Relaxed structures: NbWB

In NbWB, every Nb atom was replaced by Ti, Mo or Ta. Each began in the structure of NbWB, and the atoms and the lattice relaxed within its symmetry.

NbWB (Cmcm), relaxed in optB86b-vdW (VASP):
{"group": "Cmcm", "cell": {"a": 3.263, "b": 14.953, "c": 3.18}, "sites": [["B", "4c", 0, 0.4656, 0.75], ["Nb", "4c", 0, 0.0866, 0.75], ["W", "4c", 0, 0.2993, 0.75]]}

NbWB (Cmcm), relaxed in TM (VASP):
{"group": "Cmcm", "cell": {"a": 3.251, "b": 14.917, "c": 3.171}, "sites": [["B", "4c", 0, 0.4656, 0.75], ["Nb", "4c", 0, 0.0858, 0.75], ["W", "4c", 0, 0.2998, 0.75]]}

NbWB (Cmcm), relaxed in HSE06 (our DFT code):
{"group": "Cmcm", "cell": {"a": 3.249, "b": 14.893, "c": 3.168}, "sites": [["B", "4c", 0, 0.4654, 0.75], ["Nb", "4c", 0, 0.0859, 0.75], ["W", "4c", 0, 0.2997, 0.75]]}

TiWB (Cmcm), relaxed in PBEsol (our DFT code):
{"group": "Cmcm", "cell": {"a": 3.2, "b": 14.657, "c": 3.08}, "sites": [["B", "4c", 0, 0.4673, 0.75], ["Ti", "4c", 0, 0.0853, 0.75], ["W", "4c", 0, 0.3002, 0.75]]}

TiWB (Cmcm), relaxed in optB86b-vdW (VASP):
{"group": "Cmcm", "cell": {"a": 3.214, "b": 14.715, "c": 3.092}, "sites": [["B", "4c", 0, 0.4674, 0.75], ["Ti", "4c", 0, 0.0857, 0.75], ["W", "4c", 0, 0.2998, 0.75]]}

TiWB (Cmcm), relaxed in TM (VASP):
{"group": "Cmcm", "cell": {"a": 3.213, "b": 14.733, "c": 3.089}, "sites": [["B", "4c", 0, 0.4672, 0.75], ["Ti", "4c", 0, 0.0851, 0.75], ["W", "4c", 0, 0.3003, 0.75]]}

TiWB (Cmcm), relaxed in r2SCAN+SOC (our DFT code):
{"group": "Cmcm", "cell": {"a": 3.223, "b": 14.75, "c": 3.095}, "sites": [["B", "4c", 0, 0.4674, 0.75], ["Ti", "4c", 0, 0.0853, 0.75], ["W", "4c", 0, 0.2998, 0.75]]}

TiWB (Cmcm), relaxed in HSE06 (our DFT code):
{"group": "Cmcm", "cell": {"a": 3.205, "b": 14.726, "c": 3.088}, "sites": [["B", "4c", 0, 0.4672, 0.25], ["Ti", "4c", 0, 0.0853, 0.25], ["W", "4c", 0, 0.2999, 0.25]]}

MoWB (Cmcm), relaxed in PBEsol (our DFT code):
{"group": "Cmcm", "cell": {"a": 3.154, "b": 14.678, "c": 3.123}, "sites": [["B", "4c", 0, 0.4661, 0.75], ["Mo", "4c", 0, 0.0834, 0.75], ["W", "4c", 0, 0.2995, 0.75]]}

MoWB (Cmcm), relaxed in optB86b-vdW (VASP):
{"group": "Cmcm", "cell": {"a": 3.169, "b": 14.736, "c": 3.134}, "sites": [["B", "4c", 0, 0.4661, 0.75], ["Mo", "4c", 0, 0.0837, 0.75], ["W", "4c", 0, 0.2991, 0.75]]}

MoWB (Cmcm), relaxed in TM (VASP):
{"group": "Cmcm", "cell": {"a": 3.166, "b": 14.73, "c": 3.132}, "sites": [["B", "4c", 0, 0.4661, 0.75], ["Mo", "4c", 0, 0.0833, 0.75], ["W", "4c", 0, 0.2997, 0.75]]}

MoWB (Cmcm), relaxed in r2SCAN+SOC (our DFT code):
{"group": "Cmcm", "cell": {"a": 3.168, "b": 14.749, "c": 3.135}, "sites": [["B", "4c", 0, 0.4661, 0.25], ["Mo", "4c", 0, 0.0833, 0.25], ["W", "4c", 0, 0.2994, 0.25]]}

MoWB (Cmcm), relaxed in HSE06 (our DFT code):
{"group": "Cmcm", "cell": {"a": 3.158, "b": 14.671, "c": 3.128}, "sites": [["B", "4c", 0, 0.466, 0.25], ["Mo", "4c", 0, 0.0832, 0.25], ["W", "4c", 0, 0.2994, 0.25]]}

TaWB (Cmcm), relaxed in PBEsol (our DFT code):
{"group": "Cmcm", "cell": {"a": 3.239, "b": 14.849, "c": 3.158}, "sites": [["B", "4c", 0, 0.4649, 0.75], ["Ta", "4c", 0, 0.086, 0.75], ["W", "4c", 0, 0.2997, 0.75]]}

TaWB (Cmcm), relaxed in optB86b-vdW (VASP):
{"group": "Cmcm", "cell": {"a": 3.255, "b": 14.911, "c": 3.17}, "sites": [["B", "4c", 0, 0.4649, 0.75], ["Ta", "4c", 0, 0.0863, 0.75], ["W", "4c", 0, 0.2995, 0.75]]}

TaWB (Cmcm), relaxed in TM (VASP):
{"group": "Cmcm", "cell": {"a": 3.247, "b": 14.895, "c": 3.165}, "sites": [["B", "4c", 0, 0.4649, 0.75], ["Ta", "4c", 0, 0.0857, 0.75], ["W", "4c", 0, 0.2999, 0.75]]}

TaWB (Cmcm), relaxed in r2SCAN+SOC (our DFT code):
{"group": "Cmcm", "cell": {"a": 3.251, "b": 14.916, "c": 3.168}, "sites": [["B", "4c", 0, 0.4649, 0.25], ["Ta", "4c", 0, 0.0858, 0.25], ["W", "4c", 0, 0.2997, 0.25]]}

TaWB (Cmcm), relaxed in HSE06 (our DFT code):
{"group": "Cmcm", "cell": {"a": 3.248, "b": 14.874, "c": 3.167}, "sites": [["B", "4c", 0, 0.4648, 0.25], ["Ta", "4c", 0, 0.0859, 0.25], ["W", "4c", 0, 0.2996, 0.25]]}

MoWB (Cmcm), held on the lattice of NbWB, relaxed in r2SCAN (our DFT code):
{"group": "Cmcm", "cell": {"a": 3.26, "b": 14.951, "c": 3.179}, "sites": [["B", "4c", 0, 0.4661, 0.75], ["Mo", "4c", 0, 0.0828, 0.75], ["W", "4c", 0, 0.2988, 0.75]]}

MoWB (Cmcm), held on the lattice of NbWB, relaxed in PBEsol (our DFT code):
{"group": "Cmcm", "cell": {"a": 3.241, "b": 14.871, "c": 3.164}, "sites": [["B", "4c", 0, 0.466, 0.75], ["Mo", "4c", 0, 0.0829, 0.75], ["W", "4c", 0, 0.2989, 0.75]]}

MoWB (Cmcm), held on the lattice of NbWB, relaxed in optB86b-vdW (VASP):
{"group": "Cmcm", "cell": {"a": 3.263, "b": 14.954, "c": 3.18}, "sites": [["B", "4c", 0, 0.466, 0.75], ["Mo", "4c", 0, 0.0831, 0.75], ["W", "4c", 0, 0.2986, 0.75]]}

MoWB (Cmcm), held on the lattice of NbWB, relaxed in TM (VASP):
{"group": "Cmcm", "cell": {"a": 3.251, "b": 14.917, "c": 3.171}, "sites": [["B", "4c", 0, 0.466, 0.25], ["Mo", "4c", 0, 0.0829, 0.25], ["W", "4c", 0, 0.2992, 0.25]]}

MoWB (Cmcm), held on the lattice of NbWB, relaxed in r2SCAN+SOC (our DFT code):
{"group": "Cmcm", "cell": {"a": 3.26, "b": 14.955, "c": 3.178}, "sites": [["B", "4c", 0, 0.4661, 0.75], ["Mo", "4c", 0, 0.0828, 0.75], ["W", "4c", 0, 0.2989, 0.75]]}

MoWB (Cmcm), held on the lattice of NbWB, relaxed in HSE06 (our DFT code):
{"group": "Cmcm", "cell": {"a": 3.249, "b": 14.893, "c": 3.168}, "sites": [["B", "4c", 0, 0.466, 0.75], ["Mo", "4c", 0, 0.0826, 0.75], ["W", "4c", 0, 0.299, 0.75]]}
